Au4VO4 (I-42m)

The starting structure is that of Ag4VO4 (I-4), with Ag replaced by Au.

We optimised the atoms and lattice with plane-wave PBE in GPAW, keeping the symmetry. For comparison we relaxed it with the machine-learned potential CHGNet 0.3.0 and WC (Quantum ESPRESSO).

Computing times, on virtual CPUs of a shared server
Method | k-points | One run
PBE (GPAW) | 8×8×8 | 2.8 min on 8 CPUs
WC (Quantum ESPRESSO) | 8×8×8 | not given
r2SCAN (GPAW) | 8×8×8 | 6.7 min on 8 CPUs
CHGNet 0.3.0 | n/a | under 1 s on 1 CPU
One run is the wall time to compute the 9-atom cell from scratch, at fixed geometry with those k-points, plus any analysis of its bands, orbitals and charges, which differs between methods.

The density of states is a broadened average over interpolated bands, and can be 20% or more from the value at the Fermi level itself.

The crystal is tetragonal (I-42m). Its primitive cell in JSON:
{"lattice_angstrom": [[-4.1588, 4.1588, 2.0756], [4.1588, -4.1588, 2.0756], [4.1588, 4.1588, -2.0756]], "species": ["O", "O", "O", "O", "V", "Au", "Au", "Au", "Au"], "fractional": [[0.6444, 0.8912, 0.0], [0.8912, 0.6444, 0.0], [0.1088, 0.1088, 0.7532], [0.3556, 0.3556, 0.2468], [0.0, 0.0, 0.0], [0.5, 0.8321, 0.3321], [0.5, 0.1679, 0.6679], [0.1679, 0.5, 0.6679], [0.8321, 0.5, 0.3321]]}

Formation energy (eV/atom): PBE gives −0.690, WC gives −0.711
Volume per atom (Å³): PBE gives 15.95, CHGNet 0.3.0 gives 16.14, WC gives 14.98
Bulk modulus (GPa): CHGNet 0.3.0 gives 98
Density of states at E_F (states/eV per atom): PBE gives 0.37, WC gives 0.36

It has no band gap in PBE, and the states at the Fermi level are mainly Au d and O p.

At 0 K, CHGNet 0.3.0 finds no imaginary vibration in a supercell of 72 atoms.